Relaxed structures: TiCrC2

In TiCrC2, one Ti atom in 7 was replaced by Mn, Hf or Ta. All runs used one cell of 28 atoms, in which the atoms and the lattice relaxed.

Hf substituting for Ti in TiCrC2 (R-3m), 1 in 7, spin-polarized, relaxed in r2SCAN (doubtful: the cells may be in different spin or electronic states, so their differences needn't come from the stated change):
{"group": "R-3", "cell": {"a": 8.021, "c": 14.507}, "sites": [["C", "6c", 0, 0, 0.2463], ["C", "18f", 0.0477, 0.8104, 0.42], ["C", "18f", 0.0495, 0.8042, 0.9115], ["Cr", "3b", 0, 0, 0.5], ["Cr", "18f", 0.0494, 0.808, 0.1681], ["Hf", "3a", 0, 0, 0], ["Ti", "18f", 0.0461, 0.8106, 0.6668]]}

Hf substituting for Ti in TiCrC2 (R-3m), 1 in 7, spin-polarized, relaxed in PBEsol:
{"group": "R-3", "cell": {"a": 7.828, "c": 14.468}, "sites": [["C", "6c", 0, 0, 0.2582], ["C", "18f", 0.0479, 0.2365, 0.9194], ["C", "18f", 0.048, 0.2449, 0.41], ["Cr", "3a", 0, 0, 0], ["Cr", "18f", 0.0537, 0.2545, 0.6682], ["Hf", "3b", 0, 0, 0.5], ["Ti", "18f", 0.0464, 0.2344, 0.168]]}

Ta substituting for Ti in TiCrC2 (R-3m), 1 in 7, relaxed in r2SCAN:
{"group": "R-3", "cell": {"a": 7.867, "c": 14.491}, "sites": [["C", "6c", 0, 0, 0.2427], ["C", "18f", 0.046, 0.8056, 0.9114], ["C", "18f", 0.0491, 0.8122, 0.4194], ["Cr", "3b", 0, 0, 0.5], ["Cr", "18f", 0.0516, 0.7952, 0.1687], ["Ta", "3a", 0, 0, 0], ["Ti", "18f", 0.0467, 0.8125, 0.6682]]}

Ta substituting for Ti in TiCrC2 (R-3m), 1 in 7, relaxed in PBEsol:
{"group": "R-3", "cell": {"a": 7.813, "c": 14.387}, "sites": [["C", "6c", 0, 0, 0.2416], ["C", "18f", 0.0467, 0.8062, 0.9109], ["C", "18f", 0.0486, 0.8123, 0.4192], ["Cr", "3b", 0, 0, 0.5], ["Cr", "18f", 0.0531, 0.7979, 0.1681], ["Ta", "3a", 0, 0, 0], ["Ti", "18f", 0.0467, 0.8119, 0.6683]]}
